Relaxed structures: Hf2Ti3B2C3

Biaxial strain was applied to Hf2Ti3B2C3 in the (010) plane. Positive strain is tensile. Indices refer to the conventional cell of the ordered crystal (Cm). The atoms and the rest of the lattice relaxed, so that the only stress is the imposed one.

Hf2Ti3B2C3 (Cm), -1% biaxial strain in the (010) plane, relaxed in PBE (GPAW):
{"group": "Cm", "cell": {"a": 10.016, "b": 4.581, "c": 7.109, "beta": 134.72}, "sites": [["B", "2a", 0.2106, 0.5, 0.8151], ["B", "2a", 0.4079, 0.5, 0.6041], ["C", "2a", 0.0933, 0, 0.3943], ["C", "2a", 0.2901, 0, 0.1864], ["C", "2a", 0.4994, 0, 0.9998], ["Hf", "2a", 0.0872, 0.5, 0.3857], ["Hf", "2a", 0.3931, 0, 0.5974], ["Ti", "2a", 0.0115, 0, 0.0137], ["Ti", "2a", 0.2089, 0, 0.805], ["Ti", "2a", 0.298, 0.5, 0.1987]]}

Hf2Ti3B2C3 (Cm), -0.5% biaxial strain in the (010) plane, relaxed in PBE (GPAW):
{"group": "Cm", "cell": {"a": 10.067, "b": 4.572, "c": 7.145, "beta": 134.72}, "sites": [["B", "2a", 0.2104, 0.5, 0.8148], ["B", "2a", 0.4079, 0.5, 0.6039], ["C", "2a", 0.0936, 0, 0.3944], ["C", "2a", 0.2903, 0, 0.1868], ["C", "2a", 0.4993, 0, 0.9997], ["Hf", "2a", 0.0868, 0.5, 0.3852], ["Hf", "2a", 0.393, 0, 0.5975], ["Ti", "2a", 0.0118, 0, 0.0139], ["Ti", "2a", 0.2091, 0, 0.8053], ["Ti", "2a", 0.2979, 0.5, 0.1985]]}

Hf2Ti3B2C3 (Cm), +0.5% biaxial strain in the (010) plane, relaxed in PBE (GPAW):
{"group": "Cm", "cell": {"a": 10.168, "b": 4.553, "c": 7.216, "beta": 134.72}, "sites": [["B", "2a", 0.2099, 0.5, 0.8142], ["B", "2a", 0.4079, 0.5, 0.6035], ["C", "2a", 0.0944, 0, 0.3947], ["C", "2a", 0.2907, 0, 0.1877], ["C", "2a", 0.4989, 0, 0.9995], ["Hf", "2a", 0.0861, 0.5, 0.3844], ["Hf", "2a", 0.3928, 0, 0.5977], ["Ti", "2a", 0.0122, 0, 0.0144], ["Ti", "2a", 0.2094, 0, 0.8057], ["Ti", "2a", 0.2976, 0.5, 0.1981]]}

Hf2Ti3B2C3 (Cm), +1% biaxial strain in the (010) plane, relaxed in PBE (GPAW):
{"group": "Cm", "cell": {"a": 10.218, "b": 4.543, "c": 7.252, "beta": 134.72}, "sites": [["B", "2a", 0.2096, 0.5, 0.814], ["B", "2a", 0.408, 0.5, 0.6034], ["C", "2a", 0.0947, 0, 0.3948], ["C", "2a", 0.2909, 0, 0.1881], ["C", "2a", 0.4988, 0, 0.9995], ["Hf", "2a", 0.0857, 0.5, 0.384], ["Hf", "2a", 0.3927, 0, 0.5979], ["Ti", "2a", 0.0125, 0, 0.0146], ["Ti", "2a", 0.2096, 0, 0.806], ["Ti", "2a", 0.2975, 0.5, 0.1978]]}

Hf2Ti3B2C3 (Cm), +1% biaxial strain in the (010) plane, other dimensions held, relaxed in PBE (GPAW):
{"group": "Cm", "cell": {"a": 10.218, "b": 4.563, "c": 7.252, "beta": 134.72}, "sites": [["B", "2a", 0.2096, 0.5, 0.814], ["B", "2a", 0.4079, 0.5, 0.6034], ["C", "2a", 0.0946, 0, 0.3947], ["C", "2a", 0.2909, 0, 0.188], ["C", "2a", 0.4988, 0, 0.9995], ["Hf", "2a", 0.0858, 0.5, 0.384], ["Hf", "2a", 0.3927, 0, 0.5978], ["Ti", "2a", 0.0125, 0, 0.0147], ["Ti", "2a", 0.2096, 0, 0.806], ["Ti", "2a", 0.2976, 0.5, 0.198]]}
